Relaxed structures: RuRhCoAl3

Films of RuRhCoAl3 with (010) faces were cut to different thicknesses. Each has the bulk's composition, and bare surfaces. Indices refer to the conventional cell of the ordered crystal (Amm2). The in-plane lattice was held at the bulk's, and all atoms relaxed.

RuRhCoAl3 (Amm2), relaxed in r2SCAN:
{"group": "Amm2", "cell": {"a": 2.955, "b": 4.135, "c": 12.396}, "sites": [["Al", "2a", 0, 0, 0.3385], ["Al", "2a", 0, 0, 0.6647], ["Al", "2a", 0, 0, 0.9976], ["Co", "2b", 0.5, 0, 0.502], ["Rh", "2b", 0.5, 0, 0.163], ["Ru", "2b", 0.5, 0, 0.8342]]}

The (010) surface of RuRhCoAl3 (Amm2), 4.1 Å film, relaxed in PBEsol:
12
Lattice="2.9503 0 0 0 12.3736 0 0 0 15.0648" pbc="T T F"
Al 0 6.176 6.353
Al 0 1.988 6.466
Rh 1.475 4.098 6.46
Ru 1.475 8.253 6.522
Al 0 10.391 6.55
Co 1.475 0.028 6.715
Co 1.475 6.215 8.35
Ru 1.475 2.066 8.543
Al 0 4.204 8.515
Al 0 8.175 8.598
Rh 1.475 10.285 8.605
Al 0 12.362 8.712

The (010) surface of RuRhCoAl3 (Amm2), 4.1 Å film, relaxed in r2SCAN:
12
Lattice="2.9551 0 0 0 12.3963 0 0 0 15.0648" pbc="T T F"
Al 0 6.205 6.414
Al 0 1.979 6.534
Rh 1.478 4.111 6.468
Ru 1.478 8.284 6.483
Al 0 10.405 6.546
Co 1.478 0.006 6.674
Co 1.478 6.204 8.391
Al 0 4.207 8.518
Al 0 8.177 8.53
Ru 1.478 2.085 8.582
Rh 1.478 10.309 8.597
Al 0 0.007 8.651

The (010) surface of RuRhCoAl3 (Amm2), 6.2 Å film, relaxed in PBEsol:
18
Lattice="2.9503 0 0 0 12.3736 0 0 0 17.1295" pbc="T T F"
Al 0 10.35 6.431
Al 0 1.996 6.48
Al 0 6.21 6.515
Ru 1.475 8.251 6.518
Rh 1.475 4.152 6.558
Co 1.475 12.345 6.62
Al 0 0.002 8.565
Ru 1.475 2.044 8.565
Al 0 4.166 8.565
Co 1.475 6.207 8.565
Al 0 8.206 8.565
Rh 1.475 10.318 8.565
Co 1.475 12.345 10.509
Al 0 1.996 10.649
Rh 1.475 4.152 10.571
Al 0 6.21 10.615
Ru 1.475 8.251 10.611
Al 0 10.35 10.698

The (010) surface of RuRhCoAl3 (Amm2), 6.2 Å film, relaxed in r2SCAN:
18
Lattice="2.9551 0 0 0 12.3963 0 0 0 17.1295" pbc="T T F"
Al 0 10.362 6.448
Al 0 1.997 6.493
Al 0 6.226 6.522
Ru 1.478 8.262 6.517
Rh 1.478 4.168 6.555
Co 1.478 12.363 6.607
Al 0 0.008 8.565
Ru 1.478 2.046 8.565
Al 0 4.166 8.565
Co 1.478 6.218 8.565
Al 0 8.226 8.565
Rh 1.478 10.345 8.565
Co 1.478 12.363 10.522
Al 0 1.997 10.636
Rh 1.478 4.168 10.575
Al 0 6.226 10.608
Ru 1.478 8.262 10.612
Al 0 10.362 10.682

The (010) surface of RuRhCoAl3 (Amm2), 8.3 Å film, relaxed in PBEsol:
24
Lattice="2.9503 0 0 0 12.3736 0 0 0 19.1943" pbc="T T F"
Al 0 10.364 6.428
Al 0 1.98 6.453
Rh 1.475 4.143 6.529
Al 0 6.21 6.513
Ru 1.475 8.259 6.55
Co 1.475 12.348 6.618
Al 0 4.154 8.535
Al 0 0.016 8.587
Ru 1.475 2.049 8.558
Co 1.475 6.18 8.584
Al 0 8.2 8.577
Rh 1.475 10.34 8.598
Al 0 2.013 10.617
Rh 1.475 4.153 10.596
Al 0 6.203 10.608
Ru 1.475 8.236 10.636
Co 1.475 12.366 10.61
Al 0 10.341 10.659
Ru 1.475 2.072 12.644
Co 1.475 6.161 12.577
Al 0 0.023 12.681
Al 0 8.166 12.741
Rh 1.475 10.33 12.666
Al 0 4.177 12.766

The (010) surface of RuRhCoAl3 (Amm2), 8.3 Å film, relaxed in r2SCAN:
24
Lattice="2.9551 0 0 0 12.3963 0 0 0 19.1943" pbc="T T F"
Al 0 1.985 6.49
Rh 1.478 4.156 6.514
Al 0 6.228 6.52
Ru 1.478 8.271 6.527
Al 0 10.371 6.473
Co 1.478 12.367 6.601
Al 0 4.152 8.517
Al 0 8.221 8.546
Al 0 0.02 8.577
Ru 1.478 2.046 8.579
Co 1.478 6.19 8.579
Rh 1.478 10.37 8.616
Al 0 2.023 10.649
Rh 1.478 4.172 10.578
Al 0 6.218 10.618
Ru 1.478 8.244 10.616
Co 1.478 12.388 10.615
Al 0 10.351 10.678
Co 1.478 6.169 12.593
Al 0 0.03 12.674
Ru 1.478 2.072 12.667
Al 0 4.172 12.721
Al 0 8.184 12.705
Rh 1.478 10.355 12.681
